Relaxed structures: HfZr2N3

Biaxial strain was applied to HfZr2N3 in the (001) plane. Positive strain is tensile. The atoms and the rest of the lattice relaxed, so that the only stress is the imposed one.

HfZr2N3 (Cmcm), -1% biaxial strain in the (001) plane, relaxed in PBEsol (Quantum ESPRESSO):
{"group": "Cmcm", "cell": {"a": 4.489, "b": 13.463, "c": 4.554}, "sites": [["Hf", "4c", 0, 0.416, 0.75], ["N", "4c", 0, 0.0829, 0.25], ["N", "4c", 0, 0.2524, 0.75], ["N", "4c", 0, 0.4193, 0.25], ["Zr", "4c", 0, 0.0848, 0.75], ["Zr", "4c", 0, 0.2506, 0.25]]}

HfZr2N3 (Cmcm), -2% biaxial strain in the (001) plane, relaxed in PBEsol (Quantum ESPRESSO):
{"group": "Cmcm", "cell": {"a": 4.443, "b": 13.327, "c": 4.573}, "sites": [["Hf", "4c", 0, 0.4161, 0.25], ["N", "4c", 0, 0.0829, 0.75], ["N", "4c", 0, 0.2522, 0.25], ["N", "4c", 0, 0.4191, 0.75], ["Zr", "4c", 0, 0.0847, 0.25], ["Zr", "4c", 0, 0.2505, 0.75]]}

HfZr2N3 (Cmcm), -3% biaxial strain in the (001) plane, relaxed in PBEsol (Quantum ESPRESSO):
{"group": "Cmcm", "cell": {"a": 4.398, "b": 13.191, "c": 4.592}, "sites": [["Hf", "4c", 0, 0.4162, 0.75], ["N", "4c", 0, 0.0829, 0.25], ["N", "4c", 0, 0.2521, 0.75], ["N", "4c", 0, 0.419, 0.25], ["Zr", "4c", 0, 0.0845, 0.75], ["Zr", "4c", 0, 0.2505, 0.25]]}

HfZr2N3 (Cmcm), -3% biaxial strain in the (001) plane, other dimensions held, relaxed in PBEsol (Quantum ESPRESSO):
{"group": "Cmcm", "cell": {"a": 4.398, "b": 13.191, "c": 4.535}, "sites": [["Hf", "4c", 0, 0.4162, 0.75], ["N", "4c", 0, 0.0829, 0.25], ["N", "4c", 0, 0.2521, 0.75], ["N", "4c", 0, 0.419, 0.25], ["Zr", "4c", 0, 0.0846, 0.75], ["Zr", "4c", 0, 0.2505, 0.25]]}
